Relaxed structures: WO3

Shear strain was applied to WO3 between [001] and [010]. The strain is the decrease of the right angle between them, in hundredths of a radian. Only the atoms relaxed in the strained cells.

WO3 (P21/c), relaxed in r2SCAN+SOC (our DFT code):
{"group": "P2_1/c", "cell": {"a": 5.282, "b": 5.189, "c": 7.737, "beta": 91.38}, "sites": [["O", "4e", 0.0398, 0.0374, 0.7828], ["O", "4e", 0.2482, 0.6846, 0.994], ["O", "4e", 0.4686, 0.0317, 0.2173], ["W", "4e", 0.2458, 0.7353, 0.7139]]}

WO3 (P21/c), relaxed in WC (SIESTA):
{"group": "P2_1/c", "cell": {"a": 5.296, "b": 5.243, "c": 7.741, "beta": 91.23}, "sites": [["O", "4e", 0.0445, 0.0397, 0.775], ["O", "4e", 0.2483, 0.7007, 0.9929], ["O", "4e", 0.4626, 0.0401, 0.2251], ["W", "4e", 0.2461, 0.7351, 0.719]]}

WO3 (P21/c), +1.2% shear strain between [001] and [010], relaxed in r2SCAN (our DFT code) (doubtful: two programs disagree under PBEsol):
{"group": "P-1", "cell": {"a": 5.192, "b": 5.283, "c": 7.745, "alpha": 88.61, "beta": 89.31, "gamma": 89.99}, "sites": [["O", "2i", 0.0322, 0.5318, 0.2146], ["O", "2i", 0.0377, 0.9598, 0.7802], ["O", "2i", 0.1835, 0.2528, 0.5062], ["O", "2i", 0.3142, 0.2434, 0.0057], ["O", "2i", 0.4626, 0.9611, 0.2851], ["O", "2i", 0.4692, 0.5306, 0.7197], ["W", "2i", 0.2348, 0.2464, 0.7864], ["W", "2i", 0.2638, 0.2453, 0.2862]]}

WO3 (P21/c), +1.2% shear strain between [001] and [010], relaxed in PBEsol (our DFT code) (doubtful: two programs disagree under PBEsol):
{"group": "P-1", "cell": {"a": 5.277, "b": 5.318, "c": 7.739, "alpha": 89.3, "beta": 89.31, "gamma": 89.99}, "sites": [["O", "2i", 0.0266, 0.5246, 0.2238], ["O", "2i", 0.0276, 0.9683, 0.7655], ["O", "2i", 0.2097, 0.2595, 0.5062], ["O", "2i", 0.2884, 0.2379, 0.0059], ["O", "2i", 0.4734, 0.9701, 0.2762], ["O", "2i", 0.4751, 0.5229, 0.7349], ["W", "2i", 0.23, 0.2476, 0.7814], ["W", "2i", 0.2687, 0.2461, 0.2812]]}

WO3 (P21/c), +1.2% shear strain between [001] and [010], relaxed in WC (SIESTA):
{"group": "P-1", "cell": {"a": 5.24, "b": 5.294, "c": 7.739, "alpha": 88.75, "beta": 89.31, "gamma": 89.99}, "sites": [["O", "2i", 0.0412, 0.9543, 0.7695], ["O", "2i", 0.0417, 0.5386, 0.2201], ["O", "2i", 0.2004, 0.2586, 0.5073], ["O", "2i", 0.2978, 0.238, 0.007], ["O", "2i", 0.4598, 0.5378, 0.7308], ["O", "2i", 0.4599, 0.9555, 0.2798], ["W", "2i", 0.2347, 0.2476, 0.7812], ["W", "2i", 0.2636, 0.2447, 0.281]]}

WO3 (P21/c), +2.4% shear strain between [001] and [010], relaxed in r2SCAN (our DFT code) (doubtful: two programs disagree under PBEsol):
{"group": "P-1", "cell": {"a": 5.192, "b": 5.283, "c": 7.745, "alpha": 88.61, "beta": 88.62, "gamma": 89.98}, "sites": [["O", "2i", 0.0338, 0.5336, 0.2116], ["O", "2i", 0.039, 0.9583, 0.7755], ["O", "2i", 0.1843, 0.26, 0.5064], ["O", "2i", 0.3113, 0.236, 0.0053], ["O", "2i", 0.4619, 0.9612, 0.2881], ["O", "2i", 0.4692, 0.5308, 0.7245], ["W", "2i", 0.2343, 0.2477, 0.7862], ["W", "2i", 0.2627, 0.2438, 0.2858]]}

WO3 (P21/c), +2.4% shear strain between [001] and [010], relaxed in PBEsol (our DFT code) (doubtful: two programs disagree under PBEsol):
{"group": "P-1", "cell": {"a": 5.277, "b": 5.318, "c": 7.739, "alpha": 89.3, "beta": 88.62, "gamma": 89.99}, "sites": [["O", "2i", 0.0329, 0.5286, 0.2236], ["O", "2i", 0.035, 0.9699, 0.7392], ["O", "2i", 0.2317, 0.283, 0.5059], ["O", "2i", 0.2636, 0.2152, 0.006], ["O", "2i", 0.4722, 0.9709, 0.2761], ["O", "2i", 0.4745, 0.5273, 0.7601], ["W", "2i", 0.2455, 0.2696, 0.7807], ["W", "2i", 0.247, 0.229, 0.2808]]}

WO3 (P21/c), +2.4% shear strain between [001] and [010], relaxed in HSE06 (our DFT code):
{"group": "P-1", "cell": {"a": 5.303, "b": 5.321, "c": 7.793, "alpha": 89.88, "beta": 88.62, "gamma": 90.0}, "sites": [["O", "2i", 0.0088, 0.5094, 0.229], ["O", "2i", 0.0155, 0.9834, 0.761], ["O", "2i", 0.22, 0.2596, 0.5044], ["O", "2i", 0.275, 0.2395, 0.0036], ["O", "2i", 0.4847, 0.9853, 0.2702], ["O", "2i", 0.4928, 0.5079, 0.7396], ["W", "2i", 0.2265, 0.2483, 0.7831], ["W", "2i", 0.2714, 0.2486, 0.2827]]}

WO3 (P21/c), +2.4% shear strain between [001] and [010], relaxed in WC (SIESTA):
{"group": "P-1", "cell": {"a": 5.24, "b": 5.294, "c": 7.74, "alpha": 88.75, "beta": 88.62, "gamma": 89.98}, "sites": [["O", "2i", 0.0429, 0.9538, 0.7599], ["O", "2i", 0.0433, 0.5397, 0.2165], ["O", "2i", 0.2059, 0.2719, 0.5073], ["O", "2i", 0.2907, 0.2246, 0.0069], ["O", "2i", 0.4597, 0.9559, 0.2835], ["O", "2i", 0.46, 0.538, 0.7406], ["W", "2i", 0.2342, 0.2496, 0.7809], ["W", "2i", 0.2623, 0.2428, 0.2807]]}

WO3 (P21/c), +3.6% shear strain between [001] and [010], relaxed in r2SCAN (our DFT code) (doubtful: two programs disagree under PBEsol):
{"group": "P-1", "cell": {"a": 5.193, "b": 5.283, "c": 7.746, "alpha": 88.61, "beta": 87.94, "gamma": 89.97}, "sites": [["O", "2i", 0.0362, 0.5357, 0.2101], ["O", "2i", 0.0406, 0.9564, 0.7713], ["O", "2i", 0.1863, 0.2653, 0.5068], ["O", "2i", 0.3069, 0.2304, 0.0051], ["O", "2i", 0.4604, 0.9602, 0.2893], ["O", "2i", 0.4679, 0.5322, 0.729], ["W", "2i", 0.2329, 0.2475, 0.7861], ["W", "2i", 0.2628, 0.2434, 0.2856]]}

WO3 (P21/c), +3.6% shear strain between [001] and [010], relaxed in PBEsol (our DFT code) (doubtful: two programs disagree under PBEsol):
{"group": "P-1", "cell": {"a": 5.277, "b": 5.318, "c": 7.74, "alpha": 89.3, "beta": 87.94, "gamma": 89.98}, "sites": [["O", "2i", 0.0336, 0.529, 0.223], ["O", "2i", 0.0354, 0.9698, 0.7364], ["O", "2i", 0.233, 0.2857, 0.5059], ["O", "2i", 0.2603, 0.2124, 0.0058], ["O", "2i", 0.4716, 0.9708, 0.2761], ["O", "2i", 0.474, 0.5276, 0.7623], ["W", "2i", 0.2452, 0.2695, 0.7808], ["W", "2i", 0.2463, 0.2291, 0.281]]}

WO3 (P21/c), +3.6% shear strain between [001] and [010], relaxed in r2SCAN+SOC (our DFT code):
{"group": "P-1", "cell": {"a": 5.193, "b": 5.282, "c": 7.743, "alpha": 88.64, "beta": 87.94, "gamma": 89.97}, "sites": [["O", "2i", 0.036, 0.5352, 0.2106], ["O", "2i", 0.0401, 0.9568, 0.7713], ["O", "2i", 0.1869, 0.265, 0.5068], ["O", "2i", 0.3065, 0.2308, 0.0051], ["O", "2i", 0.4608, 0.9605, 0.2888], ["O", "2i", 0.4681, 0.5319, 0.729], ["W", "2i", 0.2328, 0.2474, 0.786], ["W", "2i", 0.2629, 0.2436, 0.2855]]}

WO3 (P21/c), +3.6% shear strain between [001] and [010], relaxed in HSE06 (our DFT code):
{"group": "P-1", "cell": {"a": 5.304, "b": 5.321, "c": 7.794, "alpha": 89.88, "beta": 87.94, "gamma": 90.0}, "sites": [["O", "2i", 0.0128, 0.5136, 0.2282], ["O", "2i", 0.0194, 0.9794, 0.7576], ["O", "2i", 0.2222, 0.2635, 0.5043], ["O", "2i", 0.2708, 0.2352, 0.0033], ["O", "2i", 0.4807, 0.9817, 0.2707], ["O", "2i", 0.4893, 0.5118, 0.7433], ["W", "2i", 0.2253, 0.2473, 0.7828], ["W", "2i", 0.2714, 0.2482, 0.2822]]}

WO3 (P21/c), +3.6% shear strain between [001] and [010], relaxed in WC (SIESTA):
{"group": "P-1", "cell": {"a": 5.24, "b": 5.294, "c": 7.74, "alpha": 88.75, "beta": 87.94, "gamma": 89.97}, "sites": [["O", "2i", 0.0441, 0.9536, 0.7529], ["O", "2i", 0.0443, 0.5404, 0.2148], ["O", "2i", 0.2107, 0.2803, 0.5073], ["O", "2i", 0.2844, 0.2158, 0.0068], ["O", "2i", 0.459, 0.9558, 0.2851], ["O", "2i", 0.4598, 0.5383, 0.7477], ["W", "2i", 0.2337, 0.25, 0.7809], ["W", "2i", 0.2617, 0.2423, 0.2806]]}
